Relaxed structures: Ge3Si3N8

In Ge3Si3N8, every Ge atom was replaced by Zr or Hf. Each began in the structure of Ge3Si3N8, and the atoms and the lattice relaxed within its symmetry.

Ge3Si3N8 (Pm), relaxed in PBEsol (VASP):
{"group": "Pm", "cell": {"a": 7.822, "b": 2.996, "c": 7.847, "beta": 119.87}, "sites": [["Ge", "1a", 0.7602, 0, 0.5861], ["Ge", "1b", 0.1745, 0.5, 0.7701], ["Ge", "1b", 0.5951, 0.5, 0.832], ["N", "1a", 0.027, 0, 0.7002], ["N", "1a", 0.2981, 0, 0.3272], ["N", "1a", 0.6634, 0, 0.3216], ["N", "1a", 0.6821, 0, 0.9833], ["N", "1b", 0.3302, 0.5, 0.6575], ["N", "1b", 0.3377, 0.5, 0.0405], ["N", "1b", 0.6883, 0.5, 0.6612], ["N", "1b", 0.9727, 0.5, 0.3039], ["Si", "1a", 0.4071, 0, 0.1761], ["Si", "1a", 0.8315, 0, 0.2373], ["Si", "1b", 0.232, 0.5, 0.4031]]}

Zr3Si3N8 (Pm), unstable to distortion according to a learned potential, relaxed in PBEsol (VASP):
{"group": "Pm", "cell": {"a": 7.941, "b": 3.177, "c": 7.954, "beta": 113.15}, "sites": [["N", "1a", 0.3027, 0, 0.6814], ["N", "1a", 0.3259, 0, 0.3138], ["N", "1a", 0.7399, 0, 0.9981], ["N", "1a", 0.9878, 0, 0.7234], ["N", "1b", 0.0573, 0.5, 0.3902], ["N", "1b", 0.2853, 0.5, 0.9892], ["N", "1b", 0.6267, 0.5, 0.614], ["N", "1b", 0.6344, 0.5, 0.2922], ["Si", "1a", 0.1867, 0, 0.4445], ["Si", "1a", 0.2223, 0, 0.8569], ["Si", "1b", 0.3992, 0.5, 0.2365], ["Zr", "1a", 0.5757, 0, 0.7312], ["Zr", "1b", 0.7988, 0.5, 0.1578], ["Zr", "1b", 0.8573, 0.5, 0.5708]]}

Hf3Si3N8 (Pm), relaxed in PBEsol (VASP):
{"group": "Pm", "cell": {"a": 7.852, "b": 3.168, "c": 7.962, "beta": 113.49}, "sites": [["Hf", "1a", 0.5815, 0, 0.7366], ["Hf", "1b", 0.7999, 0.5, 0.1599], ["Hf", "1b", 0.8533, 0.5, 0.5674], ["N", "1a", 0.3072, 0, 0.6828], ["N", "1a", 0.3226, 0, 0.3104], ["N", "1a", 0.7454, 0, 0.0025], ["N", "1a", 0.9843, 0, 0.7173], ["N", "1b", 0.0552, 0.5, 0.3916], ["N", "1b", 0.2835, 0.5, 0.9869], ["N", "1b", 0.6262, 0.5, 0.6175], ["N", "1b", 0.6353, 0.5, 0.2929], ["Si", "1a", 0.1878, 0, 0.4457], ["Si", "1a", 0.221, 0, 0.8544], ["Si", "1b", 0.3969, 0.5, 0.2343]]}

Hf3Si3N8 (Pm), held on the lattice of Ge3Si3N8, relaxed in PBEsol (VASP):
{"group": "Pm", "cell": {"a": 7.822, "b": 2.996, "c": 7.847, "beta": 119.87}, "sites": [["Hf", "1a", 0.7091, 0, 0.5815], ["Hf", "1b", 0.1388, 0.5, 0.7908], ["Hf", "1b", 0.5483, 0.5, 0.85], ["N", "1a", 0.3306, 0, 0.3077], ["N", "1a", 0.7158, 0, 0.9881], ["N", "1a", 0.7204, 0, 0.3306], ["N", "1a", 0.9833, 0, 0.7968], ["N", "1b", 0.011, 0.5, 0.2671], ["N", "1b", 0.2546, 0.5, 0.6209], ["N", "1b", 0.4063, 0.5, 0.0457], ["N", "1b", 0.5593, 0.5, 0.5998], ["Si", "1a", 0.4642, 0, 0.1827], ["Si", "1a", 0.8829, 0, 0.2332], ["Si", "1b", 0.2753, 0.5, 0.4051]]}
